Relaxed structures: Pb3Hf2SnO9

In Pb3Hf2SnO9, one Pb atom in 9 (site 3 of 3) was replaced by Sb or Au. All runs used one cell of 45 atoms, in which the atoms and the lattice relaxed.

Pb3Hf2SnO9 (P3m1), relaxed in r2SCAN+rVV10:
{"group": "P3m1", "cell": {"a": 5.811, "c": 7.197}, "sites": [["Hf", "1a", 0, 0, 0.0167], ["Hf", "1c", "2/3", "1/3", 0.6816], ["O", "3d", 0.1751, 0.3502, 0.1556], ["O", "3d", 0.3183, 0.1591, 0.8218], ["O", "3d", 0.507, 0.0139, 0.486], ["Pb", "1a", 0, 0, 0.5596], ["Pb", "1b", "1/3", "2/3", 0.8925], ["Pb", "1c", "2/3", "1/3", 0.2305], ["Sn", "1b", "1/3", "2/3", 0.3442]]}

Pb3Hf2SnO9 (P3m1), relaxed in HSE12s:
{"group": "P3m1", "cell": {"a": 5.808, "c": 7.208}, "sites": [["Hf", "1a", 0, 0, 0.0169], ["Hf", "1c", "2/3", "1/3", 0.681], ["O", "3d", 0.1759, 0.3519, 0.1541], ["O", "3d", 0.3171, 0.1586, 0.8196], ["O", "3d", 0.5072, 0.0144, 0.4834], ["Pb", "1a", 0, 0, 0.566], ["Pb", "1b", "1/3", "2/3", 0.8999], ["Pb", "1c", "2/3", "1/3", 0.2361], ["Sn", "1b", "1/3", "2/3", 0.3443]]}

Sb substituting for Pb (site 3 of 3) in Pb3Hf2SnO9 (P3m1), 1 in 9, relaxed in r2SCAN:
{"group": "R3", "cell": {"a": 10.118, "c": 21.67}, "sites": [["Hf", "3a", 0, 0, 0.3273], ["Hf", "3a", 0, 0, 0.6607], ["Hf", "3a", 0, 0, 0.9892], ["Hf", "9b", 0.0038, 0.6704, 0.4412], ["O", "9b", 0.0003, 0.8497, 0.0653], ["O", "9b", 0.0004, 0.506, 0.1708], ["O", "9b", 0.0017, 0.1764, 0.2818], ["O", "9b", 0.0021, 0.8398, 0.3917], ["O", "9b", 0.0056, 0.5103, 0.5049], ["O", "9b", 0.1587, 0.4918, 0.2812], ["O", "9b", 0.1594, 0.4914, 0.6151], ["O", "9b", 0.1621, 0.8232, 0.1715], ["O", "9b", 0.1624, 0.1596, 0.7252], ["Pb", "3a", 0, 0, 0.4817], ["Pb", "3a", 0, 0, 0.8143], ["Pb", "9b", 0.0012, 0.6628, 0.9234], ["Pb", "9b", 0.0103, 0.3334, 0.3699], ["Sb", "3a", 0, 0, 0.1304], ["Sn", "9b", 0.0013, 0.3343, 0.885]]}

Sb substituting for Pb (site 3 of 3) in Pb3Hf2SnO9 (P3m1), 1 in 9, relaxed in PBEsol:
{"group": "R3", "cell": {"a": 10.086, "c": 21.624}, "sites": [["Hf", "3a", 0, 0, 0.3275], ["Hf", "3a", 0, 0, 0.6607], ["Hf", "3a", 0, 0, 0.9899], ["Hf", "9b", 0.0036, 0.6701, 0.441], ["O", "9b", 0.0004, 0.5065, 0.1706], ["O", "9b", 0.0013, 0.8394, 0.3916], ["O", "9b", 0.002, 0.1762, 0.2818], ["O", "9b", 0.0046, 0.51, 0.5046], ["O", "9b", 0.1507, 0.1506, 0.065], ["O", "9b", 0.1591, 0.4913, 0.6155], ["O", "9b", 0.1593, 0.4919, 0.281], ["O", "9b", 0.1613, 0.824, 0.171], ["O", "9b", 0.162, 0.16, 0.7249], ["Pb", "3a", 0, 0, 0.4819], ["Pb", "3a", 0, 0, 0.8145], ["Pb", "9b", 0.0012, 0.6622, 0.9238], ["Pb", "9b", 0.0098, 0.3334, 0.3705], ["Sb", "3a", 0, 0, 0.1316], ["Sn", "9b", 0.0013, 0.3341, 0.885]]}

Sb substituting for Pb (site 3 of 3) in Pb3Hf2SnO9 (P3m1), 1 in 9, relaxed in r2SCAN+rVV10:
{"group": "R3", "cell": {"a": 10.087, "c": 21.559}, "sites": [["Hf", "3a", 0, 0, 0.3271], ["Hf", "3a", 0, 0, 0.6605], ["Hf", "3a", 0, 0, 0.9894], ["Hf", "9b", 0.0036, 0.6702, 0.4411], ["O", "9b", 0.0002, 0.8499, 0.0652], ["O", "9b", 0.0004, 0.5058, 0.1706], ["O", "9b", 0.0018, 0.8397, 0.3914], ["O", "9b", 0.0018, 0.1767, 0.2815], ["O", "9b", 0.0058, 0.5103, 0.5047], ["O", "9b", 0.1586, 0.4918, 0.2809], ["O", "9b", 0.1592, 0.4911, 0.615], ["O", "9b", 0.1621, 0.8233, 0.1713], ["O", "9b", 0.1623, 0.1596, 0.7249], ["Pb", "3a", 0, 0, 0.4824], ["Pb", "3a", 0, 0, 0.815], ["Pb", "9b", 0, 0.3435, 0.0374], ["Pb", "9b", 0.001, 0.6625, 0.9242], ["Sb", "3a", 0, 0, 0.1312], ["Sn", "9b", 0.0013, 0.3342, 0.8849]]}

Au substituting for Pb (site 3 of 3) in Pb3Hf2SnO9 (P3m1), 1 in 9, spin-polarized, relaxed in r2SCAN:
45
Lattice="5.808 0.0191 7.2176 -2.8752 5.0192 7.2078 -2.926 -5.069 7.2219" pbc="T T T"
Hf 0.006 0.059 0.153
Pb 0.186 -0.112 3.99
O 0.127 -1.619 5.923
O -1.303 0.838 5.861
O 1.528 0.755 5.982
Hf -0.028 -0.021 7.298
O 4.251 -0.863 8.287
O -0.028 1.761 8.301
O -3.171 -3.298 8.427
O -1.455 -0.994 8.358
O 1.544 -0.785 8.358
O -1.42 4.135 8.391
Pb 2.807 1.63 8.78
Pb 0.003 -3.315 8.853
Pb -2.921 1.695 8.88
Sn 2.899 -1.675 9.7
Sn -2.954 -1.648 9.704
Sn 0.022 3.36 9.691
O -0.109 -4.981 10.707
O 1.291 -2.416 10.682
O -2.743 0.087 10.722
O 3.098 0.114 10.676
O 1.367 2.246 10.728
O -4.273 2.467 10.733
O -1.492 2.484 10.73
O -1.539 -2.623 10.807
Pb -0.123 0.163 11.128
Hf 0.015 -3.357 12.079
Hf 2.892 1.593 12.095
Hf -2.974 1.616 12.161
O 1.695 -4.332 12.892
O 1.471 0.689 13.144
O -1.318 0.764 13.089
O 0.159 -1.766 13.321
O 3.005 3.314 13.303
O -4.229 0.813 13.451
Pb 2.711 -1.622 13.621
Pb -0.062 3.389 13.638
Pb -3.005 -1.744 13.654
Hf -0.029 -0.015 14.548
O 1.619 -0.714 15.533
O -0.071 1.773 15.529
O -1.52 -0.924 15.575
O 1.104 -2.11 17.948
Au -0.032 -0.479 18.735

Au substituting for Pb (site 3 of 3) in Pb3Hf2SnO9 (P3m1), 1 in 9, spin-polarized, relaxed in PBEsol:
45
Lattice="5.7844 0.0142 7.1942 -2.8685 4.9981 7.1851 -2.9165 -5.0528 7.2039" pbc="T T T"
Hf 0.003 0.053 0.15
Pb 0.133 -0.146 3.95
O -1.282 0.819 5.82
O 0.155 -1.633 5.929
O 1.544 0.745 6.007
Hf -0.038 -0.025 7.275
O 4.234 -0.88 8.25
O -1.427 -1.035 8.341
O -0.108 1.754 8.275
O -3.221 -3.284 8.395
O 1.536 -0.744 8.356
O -1.419 4.174 8.405
Pb 2.801 1.613 8.707
Pb 0.012 -3.314 8.801
Pb -2.897 1.692 8.835
Sn 2.884 -1.667 9.672
Sn -2.952 -1.646 9.673
Sn 0.024 3.344 9.667
O 3.158 0.125 10.638
O -0.051 -4.96 10.691
O 1.259 -2.351 10.677
O -2.712 0.092 10.684
O 1.353 2.195 10.691
O -4.251 2.475 10.718
O -1.498 2.494 10.718
O -1.57 -2.646 10.805
Pb -0.11 0.132 11.072
Hf -0.008 -3.355 12.039
Hf 2.877 1.588 12.049
Hf -2.957 1.596 12.122
O 1.695 -4.32 12.846
O -1.317 0.738 13.048
O 1.462 0.666 13.088
O 0.178 -1.787 13.315
O 3.04 3.269 13.302
O -4.213 0.809 13.424
Pb -3.012 -1.742 13.6
Pb 2.68 -1.638 13.554
Pb -0.108 3.386 13.569
Hf -0.032 -0.022 14.499
O -1.51 -0.956 15.514
O 1.638 -0.662 15.48
O -0.132 1.76 15.486
O 1.063 -2.078 17.887
Au -0.054 -0.494 18.702

Au substituting for Pb (site 3 of 3) in Pb3Hf2SnO9 (P3m1), 1 in 9, spin-polarized, relaxed in r2SCAN+rVV10:
45
Lattice="5.7866 0.0209 7.1783 -2.8673 5.0056 7.172 -2.9163 -5.0487 7.1822" pbc="T T T"
Hf 0.003 0.059 0.154
Pb 0.162 -0.104 3.945
O -1.281 0.851 5.819
O 0.139 -1.614 5.898
O 1.541 0.748 5.982
Hf -0.032 -0.019 7.262
O 4.234 -0.87 8.24
O -1.438 -1.006 8.328
O 1.538 -0.769 8.326
O -0.048 1.759 8.264
O -3.186 -3.284 8.388
O -1.422 4.134 8.367
Pb 2.794 1.627 8.697
Pb 0.019 -3.31 8.776
Pb -2.913 1.691 8.812
Sn 2.885 -1.663 9.649
Sn 0.019 3.352 9.646
Sn -2.946 -1.643 9.653
O 1.275 -2.384 10.636
O 3.113 0.119 10.621
O -0.098 -4.963 10.662
O -2.731 0.087 10.669
O 1.354 2.233 10.679
O -4.266 2.458 10.683
O -1.49 2.476 10.682
O -1.562 -2.625 10.779
Pb -0.126 0.164 11.045
Hf 0.006 -3.342 12.012
Hf 2.879 1.598 12.022
Hf -2.963 1.614 12.095
O 1.7 -4.3 12.819
O -1.311 0.761 13.02
O 1.471 0.686 13.078
O 3.008 3.312 13.234
O 0.171 -1.766 13.275
O -4.205 0.817 13.401
Pb 2.685 -1.616 13.52
Pb -0.082 3.391 13.538
Pb -3.004 -1.732 13.56
Hf -0.029 -0.008 14.474
O -1.515 -0.919 15.499
O 1.627 -0.685 15.453
O -0.1 1.773 15.455
O 1.087 -2.087 17.845
Au -0.033 -0.456 18.625

Au substituting for Pb (site 3 of 3) in Pb3Hf2SnO9 (P3m1), 1 in 9, spin-polarized, relaxed in HSE06:
45
Lattice="5.8124 0.0196 7.2321 -2.8712 5.0181 7.2176 -2.9242 -5.0708 7.2329" pbc="T T T"
Hf 0.005 0.06 0.152
Pb 0.219 -0.095 4.029
O 0.122 -1.616 5.926
O -1.316 0.822 5.874
O 1.511 0.759 5.96
Hf -0.022 -0.02 7.306
O 4.252 -0.855 8.307
O 0 1.763 8.309
O -3.146 -3.292 8.431
O -1.463 -0.982 8.361
O 1.553 -0.789 8.362
O -1.41 4.124 8.389
Pb 2.796 1.619 8.823
Pb -0.018 -3.31 8.889
Pb -2.919 1.693 8.915
Sn 2.905 -1.678 9.718
Sn -2.952 -1.649 9.722
Sn 0.026 3.36 9.703
O -0.117 -4.982 10.714
O 1.301 -2.435 10.685
O -2.746 0.086 10.732
O 3.073 0.112 10.686
O 1.378 2.258 10.735
O -4.269 2.461 10.739
O -1.481 2.472 10.736
O -1.519 -2.622 10.795
Pb -0.116 0.176 11.163
Hf 0.035 -3.357 12.1
Hf 2.903 1.587 12.119
Hf -2.969 1.619 12.178
O 1.699 -4.344 12.913
O -1.316 0.764 13.106
O 1.469 0.691 13.159
O 0.153 -1.761 13.328
O 2.99 3.312 13.322
O -4.228 0.801 13.456
Pb -2.984 -1.727 13.707
Pb 2.737 -1.617 13.683
Pb -0.038 3.375 13.693
Hf -0.021 -0.017 14.565
O -0.043 1.776 15.544
O -1.523 -0.92 15.59
O 1.619 -0.729 15.559
O 1.12 -2.115 17.987
Au -0.019 -0.499 18.786

Au substituting for Pb (site 3 of 3) in Pb3Hf2SnO9 (P3m1), 1 in 9, spin-polarized, relaxed in HSE12s:
45
Lattice="5.7945 0.021 7.2052 -2.8558 5.0003 7.1866 -2.9098 -5.0518 7.2006" pbc="T T T"
Hf 0.008 0.056 0.152
Pb 0.229 -0.09 4.017
O -1.308 0.819 5.848
O 0.116 -1.6 5.889
O 1.503 0.761 5.935
Hf -0.016 -0.017 7.277
O -1.467 -0.974 8.318
O 1.549 -0.802 8.324
O 4.228 -0.841 8.274
O 0.018 1.76 8.277
O -3.121 -3.272 8.394
O -1.401 4.095 8.352
Pb 2.791 1.607 8.792
Pb -0.015 -3.291 8.866
Pb -2.9 1.681 8.886
Sn 2.898 -1.672 9.679
Sn -2.937 -1.645 9.685
Sn 0.027 3.349 9.663
O 1.304 -2.446 10.628
O 3.041 0.11 10.639
O -0.124 -4.966 10.669
O -1.5 -2.607 10.74
O -2.739 0.087 10.679
O 1.381 2.267 10.692
O -4.246 2.449 10.677
O -1.469 2.456 10.685
Pb -0.101 0.18 11.134
Hf 0.049 -3.344 12.054
Hf -2.949 1.616 12.123
Hf 2.901 1.585 12.068
O 1.699 -4.325 12.863
O -1.304 0.763 13.047
O 1.461 0.695 13.102
O 0.149 -1.74 13.261
O 2.972 3.31 13.259
O -4.208 0.792 13.392
Pb 2.753 -1.611 13.65
Pb -2.949 -1.715 13.658
Pb -0.014 3.358 13.651
Hf -0.009 -0.017 14.506
O -1.518 -0.91 15.525
O 1.619 -0.737 15.496
O -0.021 1.776 15.478
O 1.13 -2.107 17.915
Au -0.003 -0.488 18.707
